Ta2TiMoS8 (Pmm2)

This crystal was modelled from Ta2WMoS8 (Pmm2; itself made from MoS2 by substitution) by replacing W by Ti.

Method
VASP relaxed the cell in r2SCAN+D3(BJ), with PBE PAW potentials (S, Ti_sv, Mo_sv, Ta_pv), a 500 eV cutoff, Gaussian smearing of 0.1 eV. A copy was also relaxed with PBE+D3(BJ) (VASP).

Computing times, on virtual CPUs of a shared server
Method | k-points | Work | Runs | Total CPU time
r2SCAN+D3(BJ) (VASP) | 10×3×6 | 4 cells of 12 atoms, relaxed | 35 | 6.9 h
PBE+D3(BJ) (VASP) | 10×3×6 | 4 cells of 12 atoms, relaxed | 29 | 3.8 h
This crystal was computed as one of a series. A total includes any relaxation, mostly from another method's geometry, and further runs for band edges, spin states, other properties or references, whose cells and meshes can differ.

The formation energy's elemental references include the S8 molecule. The density of states is a broadened average over interpolated bands, and can be 20% or more from the value at the Fermi level itself.

Structure
The crystal is orthorhombic (Pmm2). Its primitive cell in JSON:
{"lattice_angstrom": [[-3.2724, 0.0, 0.0], [0.0, 12.1864, 0.0], [0.0, 0.0, -5.7293]], "species": ["S", "S", "S", "S", "S", "S", "S", "S", "Mo", "Ta", "Ta", "Ti"], "fractional": [[0.0, 0.3759, 0.1661], [0.5, 0.1266, 0.3342], [0.0, 0.6241, 0.1661], [0.5, 0.8734, 0.3342], [0.5, 0.3765, 0.6723], [0.0, 0.1298, 0.8306], [0.5, 0.6235, 0.6723], [0.0, 0.8702, 0.8306], [0.0, 0.5, 0.8353], [0.0, 0.0, 0.1579], [0.5, 0.0, 0.6721], [0.5, 0.5, 0.3285]]}

Properties
Method | Formation energy (eV/atom) | Volume per atom (Å³) | Density of states within 0.4 eV of E_F (states/eV per atom)
r2SCAN+D3(BJ) | −1.201 | 19.04 | 0.54
PBE+D3(BJ) | −1.111 | 18.30 | 0.59

It has no band gap in r2SCAN+D3(BJ), and the states at the Fermi level are mainly Ta d, Mo d and S p.